Relaxed structures: LaTaPO

In LaTaPO, every P atom was replaced by As or Sb. Each began in the structure of LaTaPO, and the atoms and the lattice relaxed within its symmetry.

LaTaPO (P4/nmm), relaxed in PBEsol (our DFT code):
{"group": "P4/nmm", "origin": 2, "cell": {"a": 3.979, "c": 9.18}, "sites": [["La", "2c", 0.25, 0.25, 0.635], ["O", "2b", 0.25, 0.75, 0.5], ["P", "2c", 0.25, 0.25, 0.176], ["Ta", "2a", 0.25, 0.75, 0]]}

LaTaPO (P4/nmm), relaxed in LDA (VASP):
{"group": "P4/nmm", "origin": 2, "cell": {"a": 3.953, "c": 9.118}, "sites": [["La", "2c", 0.25, 0.25, 0.6353], ["O", "2b", 0.25, 0.75, 0.5], ["P", "2c", 0.25, 0.25, 0.1771], ["Ta", "2a", 0.25, 0.75, 0]]}

LaTaPO (P4/nmm), relaxed in r2SCAN (VASP):
{"group": "P4/nmm", "origin": 2, "cell": {"a": 4.006, "c": 9.339}, "sites": [["La", "2c", 0.25, 0.25, 0.6337], ["O", "2b", 0.25, 0.75, 0.5], ["P", "2c", 0.25, 0.25, 0.1734], ["Ta", "2a", 0.25, 0.75, 0]]}

LaTaPO (P4/nmm), relaxed in r2SCAN-L (VASP):
{"group": "P4/nmm", "origin": 2, "cell": {"a": 4.008, "c": 9.307}, "sites": [["La", "2c", 0.25, 0.25, 0.6342], ["O", "2b", 0.25, 0.75, 0.5], ["P", "2c", 0.25, 0.25, 0.1753], ["Ta", "2a", 0.25, 0.75, 0]]}

LaTaPO (P4/nmm), relaxed in HSE03+SOC (our DFT code):
{"group": "P4/nmm", "origin": 2, "cell": {"a": 4.003, "c": 9.309}, "sites": [["La", "2c", 0.25, 0.25, 0.6332], ["O", "2b", 0.25, 0.75, 0.5], ["P", "2c", 0.25, 0.25, 0.1735], ["Ta", "2a", 0.25, 0.75, 0]]}

LaTaPO (P4/nmm), relaxed in HSE06 (our DFT code):
{"group": "P4/nmm", "origin": 2, "cell": {"a": 3.993, "c": 9.333}, "sites": [["La", "2c", 0.25, 0.25, 0.6332], ["O", "2b", 0.25, 0.75, 0.5], ["P", "2c", 0.25, 0.25, 0.1745], ["Ta", "2a", 0.25, 0.75, 0]]}

LaTaAsO (P4/nmm), relaxed in r2SCAN (VASP):
{"group": "P4/nmm", "origin": 2, "cell": {"a": 4.044, "c": 9.513}, "sites": [["As", "2c", 0.25, 0.25, 0.1835], ["La", "2c", 0.25, 0.25, 0.6298], ["O", "2b", 0.25, 0.75, 0.5], ["Ta", "2a", 0.25, 0.75, 0]]}

LaTaAsO (P4/nmm), relaxed in HSE06 (our DFT code):
{"group": "P4/nmm", "origin": 2, "cell": {"a": 4.03, "c": 9.509}, "sites": [["As", "2c", 0.25, 0.25, 0.1839], ["La", "2c", 0.25, 0.25, 0.6294], ["O", "2b", 0.25, 0.75, 0.5], ["Ta", "2a", 0.25, 0.75, 0]]}

LaTaSbO (P4/nmm), relaxed in LDA (VASP):
{"group": "P4/nmm", "origin": 2, "cell": {"a": 4.053, "c": 9.902}, "sites": [["La", "2c", 0.25, 0.25, 0.6203], ["O", "2b", 0.25, 0.75, 0.5], ["Sb", "2c", 0.25, 0.25, 0.1982], ["Ta", "2a", 0.25, 0.75, 0]]}

LaTaSbO (P4/nmm), relaxed in r2SCAN (VASP):
{"group": "P4/nmm", "origin": 2, "cell": {"a": 4.122, "c": 10.137}, "sites": [["La", "2c", 0.25, 0.25, 0.6186], ["O", "2b", 0.25, 0.75, 0.5], ["Sb", "2c", 0.25, 0.25, 0.1939], ["Ta", "2a", 0.25, 0.75, 0]]}

LaTaSbO (P4/nmm), relaxed in HSE03+SOC (our DFT code):
{"group": "P4/nmm", "origin": 2, "cell": {"a": 4.118, "c": 10.083}, "sites": [["La", "2c", 0.25, 0.25, 0.6185], ["O", "2b", 0.25, 0.75, 0.5], ["Sb", "2c", 0.25, 0.25, 0.1937], ["Ta", "2a", 0.25, 0.75, 0]]}

LaTaSbO (P4/nmm), relaxed in HSE06 (our DFT code):
{"group": "P4/nmm", "origin": 2, "cell": {"a": 4.115, "c": 10.074}, "sites": [["La", "2c", 0.25, 0.25, 0.6185], ["O", "2b", 0.25, 0.75, 0.5], ["Sb", "2c", 0.25, 0.25, 0.1934], ["Ta", "2a", 0.25, 0.75, 0]]}

LaTaAsO (P4/nmm), held on the lattice of LaTaPO, relaxed in PBEsol (our DFT code):
{"group": "P4/nmm", "origin": 2, "cell": {"a": 3.979, "c": 9.18}, "sites": [["As", "2c", 0.25, 0.25, 0.1895], ["La", "2c", 0.25, 0.25, 0.6332], ["O", "2b", 0.25, 0.75, 0.5], ["Ta", "2a", 0.25, 0.75, 0]]}

LaTaAsO (P4/nmm), held on the lattice of LaTaPO, relaxed in r2SCAN (VASP):
{"group": "P4/nmm", "origin": 2, "cell": {"a": 4.006, "c": 9.339}, "sites": [["As", "2c", 0.25, 0.25, 0.1866], ["La", "2c", 0.25, 0.25, 0.6319], ["O", "2b", 0.25, 0.75, 0.5], ["Ta", "2a", 0.25, 0.75, 0]]}

LaTaAsO (P4/nmm), held on the lattice of LaTaPO, relaxed in r2SCAN-L (VASP):
{"group": "P4/nmm", "origin": 2, "cell": {"a": 4.008, "c": 9.307}, "sites": [["As", "2c", 0.25, 0.25, 0.1886], ["La", "2c", 0.25, 0.25, 0.6323], ["O", "2b", 0.25, 0.75, 0.5], ["Ta", "2a", 0.25, 0.75, 0]]}

LaTaAsO (P4/nmm), held on the lattice of LaTaPO, relaxed in HSE06 (our DFT code):
{"group": "P4/nmm", "origin": 2, "cell": {"a": 3.993, "c": 9.334}, "sites": [["As", "2c", 0.25, 0.25, 0.1871], ["La", "2c", 0.25, 0.25, 0.6314], ["O", "2b", 0.25, 0.75, 0.5], ["Ta", "2a", 0.25, 0.75, 0]]}
